Relaxed structures: GaAlSe3

Films of GaAlSe3 with (010) faces were cut to different thicknesses. Each has the bulk's composition, and bare surfaces. Indices refer to the conventional cell of the ordered crystal (Cm). The in-plane lattice was held at the bulk's, and all atoms relaxed.

GaAlSe3 (Cm), relaxed in PBEsol (GPAW):
{"group": "Cm", "cell": {"a": 16.154, "b": 3.807, "c": 7.384, "beta": 103.07}, "sites": [["Al", "2a", 0.3382, 0, 0.668], ["Al", "2a", 0.4132, 0.5, 0.1882], ["Ga", "2a", 0.0868, 0, 0.7878], ["Ga", "2a", 0.1575, 0.5, 0.2928], ["Se", "2a", 0.172, 0, 0.5511], ["Se", "2a", 0.1863, 0, 0.0919], ["Se", "2a", 0.3206, 0.5, 0.8847], ["Se", "2a", 0.3286, 0.5, 0.4285], ["Se", "2a", 0.4972, 0, 0.8048], ["Se", "2a", 0.4997, 0, 0.302]]}

The (010) surface of GaAlSe3 (Cm), 3.8 Å film, relaxed in PBEsol (GPAW):
20
Lattice="7.3846 -0.0008 0 -3.6508 15.7346 0 0 0 14.9032" pbc="T T F"
Se 5.517 5.505 5.602
Se -1.907 10.342 5.684
Se 1.608 4.772 6.437
Se 1.902 15.371 6.385
Se 2.065 0.285 6.53
Se 2.098 11.003 6.475
Al -0.16 6.363 6.921
Ga 3.843 9.321 7.023
Al 3.801 5.475 7.212
Ga -0.097 10.233 7.212
Ga 1.728 2.365 7.692
Al 1.975 13.343 7.691
Ga 5.668 1.453 7.88
Al -1.985 14.231 7.982
Se 3.924 3.136 8.428
Se 0.239 8.152 8.373
Se 3.727 7.504 8.518
Se -0.218 12.639 8.466
Se -0.081 2.475 9.219
Se 3.691 13.372 9.301

The (010) surface of GaAlSe3 (Cm), 5.7 Å film, relaxed in PBEsol (GPAW):
30
Lattice="7.3846 -0.0008 0 -3.6508 15.7346 0 0 0 16.8064" pbc="T T F"
Se 1.437 3.786 5.051
Se 2.234 11.986 5.082
Se 5.542 0.184 6.198
Se -1.816 15.549 6.226
Se -1.647 10.32 6.349
Se 5.392 5.457 6.387
Ga 1.846 2.115 6.63
Al 1.96 13.649 6.689
Al 0.209 4.725 6.826
Ga 3.48 10.928 6.789
Ga 5.436 0.974 8.403
Se -0.03 2.669 8.403
Se 3.562 2.655 8.403
Al 4.223 5.071 8.403
Se 1.711 5.922 8.403
Se 2.008 9.713 8.403
Ga -0.472 10.635 8.403
Se 0.213 13.112 8.403
Se 3.761 13.12 8.403
Al -1.682 14.738 8.403
Al 0.209 4.725 9.981
Ga 3.48 10.928 10.017
Al 1.96 13.649 10.118
Ga 1.846 2.115 10.176
Se 5.392 5.457 10.419
Se -1.647 10.32 10.457
Se 5.542 0.184 10.608
Se -1.816 15.549 10.581
Se 2.234 11.986 11.725
Se 1.437 3.786 11.755

The (010) surface of GaAlSe3 (Cm), 7.6 Å film, relaxed in PBEsol (GPAW):
40
Lattice="7.3846 -0.0008 0 -3.6508 15.7346 0 0 0 18.7096" pbc="T T F"
Se 4.749 10.707 6.086
Se -1.04 5.011 6.224
Se 1.781 15.371 6.237
Se 1.804 0.429 6.273
Se 2.584 4.656 6.424
Se 1.103 11.13 6.429
Al 1.507 13.384 7.449
Ga 2.157 2.421 7.475
Ga 2.991 9.955 7.503
Al 0.725 5.705 7.599
Ga -0.918 10.118 7.571
Al 4.605 5.184 7.772
Se 3.775 7.704 8.189
Se 0.309 8.051 8.211
Ga 5.848 0.755 8.283
Al -2.077 15.041 8.315
Se 3.591 13.266 8.642
Se 4.269 2.677 8.725
Se -0.555 13.175 8.709
Se 0.128 2.599 8.803
Se -1.697 10.467 9.906
Se 1.27 5.308 10.001
Se 2.444 10.544 9.985
Se 5.417 5.398 10.068
Al -0.251 7.173 10.394
Ga 4.023 8.622 10.426
Se 2.134 0.184 10.498
Se 1.95 15.572 10.521
Al 2.78 13.051 10.938
Ga 0.908 2.251 11.138
Al -1.1 13.572 11.111
Ga 4.817 2.087 11.207
Ga 0.332 10.288 11.235
Al 3.332 5.517 11.261
Se 2.928 3.263 12.28
Se 0.759 12.523 12.285
Se -0.021 8.296 12.437
Se 3.606 7.504 12.472
Se -2.865 12.878 12.485
Se 6.574 2.84 12.623
